Relaxed structures: Ta15GeCo8

A second Ge atom was put on Ta sites at different distances from the first, in Ge-doped Ta2Co. All runs used one cell of 24 atoms, in which the atoms and the lattice relaxed.

Ta15GeCo8 (Imm2), relaxed in r2SCAN:
{"group": "Imm2", "cell": {"a": 8.582, "b": 9.907, "c": 8.575}, "sites": [["Co", "8e", 0.2473, 0.1235, 0.7463], ["Co", "8e", 0.2499, 0.3758, 0.7526], ["Ge", "2a", 0, 0, 0.6661], ["Ta", "2a", 0, 0, 0.3417], ["Ta", "2b", 0, 0.5, 0.3376], ["Ta", "2b", 0, 0.5, 0.662], ["Ta", "4c", 0.1594, 0.5, 0.9995], ["Ta", "4c", 0.1622, 0, 0.0041], ["Ta", "4d", 0, 0.2476, 0.8377], ["Ta", "4d", 0, 0.2502, 0.1629], ["Ta", "8e", 0.1625, 0.2535, 0.4972]]}

Ta15GeCo8 (Imm2), relaxed in PBEsol:
{"group": "Imm2", "cell": {"a": 8.533, "b": 9.812, "c": 8.569}, "sites": [["Co", "8e", 0.2466, 0.1231, 0.7468], ["Co", "8e", 0.2494, 0.3755, 0.7522], ["Ge", "2a", 0, 0, 0.6654], ["Ta", "2a", 0, 0, 0.3427], ["Ta", "2b", 0, 0.5, 0.3375], ["Ta", "2b", 0, 0.5, 0.6616], ["Ta", "4c", 0.1591, 0.5, 0.9993], ["Ta", "4c", 0.1618, 0, 0.0046], ["Ta", "4d", 0, 0.2475, 0.8385], ["Ta", "4d", 0, 0.25, 0.1625], ["Ta", "8e", 0.162, 0.2533, 0.4968]]}

Ta15GeCo8 (Imm2), relaxed in r2SCAN+SOC:
{"group": "Imm2", "cell": {"a": 8.58, "b": 9.907, "c": 8.566}, "sites": [["Co", "8e", 0.2475, 0.1235, 0.7464], ["Co", "8e", 0.2499, 0.1242, 0.2526], ["Ge", "2a", 0, 0, 0.6657], ["Ta", "2a", 0, 0, 0.3416], ["Ta", "2b", 0, 0.5, 0.3377], ["Ta", "2b", 0, 0.5, 0.6622], ["Ta", "4c", 0.1595, 0.5, 0.9994], ["Ta", "4c", 0.1623, 0, 0.0037], ["Ta", "4d", 0, 0.2477, 0.8373], ["Ta", "4d", 0, 0.2502, 0.1629], ["Ta", "8e", 0.1625, 0.2536, 0.4974]]}

Ta7GeCo4 (Immm), close pair, relaxed in r2SCAN:
{"group": "Immm", "cell": {"a": 8.502, "b": 8.609, "c": 9.933}, "sites": [["Co", "16o", 0.2436, 0.2461, 0.376], ["Ge", "4f", 0.1803, 0, 0.5], ["Ta", "4e", 0.1627, 0, 0], ["Ta", "4g", 0, 0.3373, 0], ["Ta", "4h", 0, 0.3396, 0.5], ["Ta", "8l", 0, 0.1629, 0.2406], ["Ta", "8m", 0.1647, 0.5, 0.2506]]}

Ta7GeCo4 (Immm), close pair, relaxed in PBEsol:
{"group": "Immm", "cell": {"a": 8.509, "b": 8.545, "c": 9.832}, "sites": [["Co", "16o", 0.2442, 0.2454, 0.3763], ["Ge", "4f", 0.1754, 0, 0.5], ["Ta", "4e", 0.1626, 0, 0], ["Ta", "4g", 0, 0.3372, 0], ["Ta", "4h", 0, 0.3401, 0.5], ["Ta", "8l", 0, 0.1623, 0.2412], ["Ta", "8m", 0.1636, 0.5, 0.2507]]}

Ta7GeCo4 (Immm), close pair, relaxed in r2SCAN+SOC:
{"group": "Immm", "cell": {"a": 8.502, "b": 8.603, "c": 9.927}, "sites": [["Co", "16o", 0.2438, 0.2463, 0.376], ["Ge", "4f", 0.1799, 0, 0.5], ["Ta", "4e", 0.1628, 0, 0], ["Ta", "4g", 0, 0.3373, 0], ["Ta", "4h", 0, 0.3398, 0.5], ["Ta", "8l", 0, 0.1631, 0.2408], ["Ta", "8m", 0.1647, 0.5, 0.2504]]}

Ta7GeCo4 (Cm), middle pair, relaxed in r2SCAN:
{"group": "Cm", "cell": {"a": 12.033, "b": 9.864, "c": 8.53, "beta": 134.42}, "sites": [["Co", "4b", 0.001, 0.1238, 0.0068], ["Co", "4b", 0.0021, 0.1244, 0.5001], ["Co", "4b", 0.0042, 0.3804, 0.9926], ["Co", "4b", 0.4963, 0.1227, 0.5006], ["Ge", "2a", 0.2663, 0.5, 0.1884], ["Ge", "2a", 0.3993, 0, 0.6429], ["Ta", "2a", 0.0871, 0, 0.3371], ["Ta", "2a", 0.0893, 0.5, 0.3416], ["Ta", "2a", 0.2454, 0.5, 0.8398], ["Ta", "2a", 0.2482, 0, 0.157], ["Ta", "2a", 0.2518, 0, 0.8379], ["Ta", "2a", 0.4148, 0.5, 0.6696], ["Ta", "4b", 0.0861, 0.2489, 0.8343], ["Ta", "4b", 0.2477, 0.2554, 0.6613], ["Ta", "4b", 0.2478, 0.2543, 0.3358], ["Ta", "4b", 0.4137, 0.2441, 0.1613]]}

Ta7GeCo4 (Cm), middle pair, relaxed in PBEsol:
{"group": "Cm", "cell": {"a": 11.991, "b": 9.778, "c": 8.505, "beta": 134.46}, "sites": [["Co", "4b", 0, 0.1241, 0.4984], ["Co", "4b", 0.001, 0.1239, 0.0062], ["Co", "4b", 0.0052, 0.3799, 0.9938], ["Co", "4b", 0.4963, 0.1226, 0.5012], ["Ge", "2a", 0.2637, 0.5, 0.1843], ["Ge", "2a", 0.4021, 0, 0.6474], ["Ta", "2a", 0.089, 0.5, 0.3416], ["Ta", "2a", 0.0896, 0, 0.3398], ["Ta", "2a", 0.2466, 0.5, 0.8413], ["Ta", "2a", 0.2479, 0, 0.1558], ["Ta", "2a", 0.2516, 0, 0.8377], ["Ta", "2a", 0.4136, 0.5, 0.6692], ["Ta", "4b", 0.0871, 0.2486, 0.8348], ["Ta", "4b", 0.2474, 0.2541, 0.3358], ["Ta", "4b", 0.2477, 0.2546, 0.6609], ["Ta", "4b", 0.4132, 0.2443, 0.1606]]}

Ta7GeCo4 (Cm), middle pair, relaxed in r2SCAN+SOC:
{"group": "Cm", "cell": {"a": 12.027, "b": 9.861, "c": 8.529, "beta": 134.44}, "sites": [["Co", "4b", 0.0012, 0.1239, 0.0066], ["Co", "4b", 0.0022, 0.1245, 0.5002], ["Co", "4b", 0.0039, 0.3804, 0.9927], ["Co", "4b", 0.4964, 0.1227, 0.5009], ["Ge", "2a", 0.266, 0.5, 0.1873], ["Ge", "2a", 0.3991, 0, 0.6429], ["Ta", "2a", 0.0871, 0, 0.3372], ["Ta", "2a", 0.0892, 0.5, 0.3418], ["Ta", "2a", 0.246, 0.5, 0.8404], ["Ta", "2a", 0.2482, 0, 0.1572], ["Ta", "2a", 0.2516, 0, 0.8381], ["Ta", "2a", 0.4148, 0.5, 0.6695], ["Ta", "4b", 0.086, 0.2491, 0.8343], ["Ta", "4b", 0.2479, 0.2546, 0.3354], ["Ta", "4b", 0.2479, 0.2552, 0.6615], ["Ta", "4b", 0.4136, 0.2443, 0.1612]]}

Ta7GeCo4 (Imma), far pair, relaxed in r2SCAN:
{"group": "Imma", "cell": {"a": 8.576, "b": 9.896, "c": 8.515}, "sites": [["Co", "8g", 0.25, 0.1252, 0.25], ["Co", "8g", 0.25, 0.1268, 0.75], ["Ge", "4e", 0, 0.25, 0.3344], ["Ta", "4e", 0, 0.25, 0.6574], ["Ta", "8f", 0.1634, 0, 0.5], ["Ta", "8h", 0, 0.001, 0.1642], ["Ta", "8i", 0.1606, 0.25, 0.9984]]}

Ta7GeCo4 (Imma), far pair, relaxed in PBEsol:
{"group": "Imma", "cell": {"a": 8.522, "b": 9.79, "c": 8.524}, "sites": [["Co", "8g", 0.25, 0.1262, 0.25], ["Co", "8g", 0.25, 0.1263, 0.75], ["Ge", "4e", 0, 0.25, 0.8356], ["Ta", "4e", 0, 0.25, 0.1572], ["Ta", "8f", 0.1627, 0, 0], ["Ta", "8h", 0, 0.0017, 0.6636], ["Ta", "8i", 0.1597, 0.25, 0.4975]]}

Ta7GeCo4 (Imma), far pair, relaxed in r2SCAN+SOC:
{"group": "Imma", "cell": {"a": 8.577, "b": 9.889, "c": 8.512}, "sites": [["Co", "8g", 0.25, 0.1254, 0.25], ["Co", "8g", 0.25, 0.1267, 0.75], ["Ge", "4e", 0, 0.25, 0.3349], ["Ta", "4e", 0, 0.25, 0.6576], ["Ta", "8f", 0.1634, 0, 0.5], ["Ta", "8h", 0, 0.0012, 0.1643], ["Ta", "8i", 0.1605, 0.25, 0.9983]]}
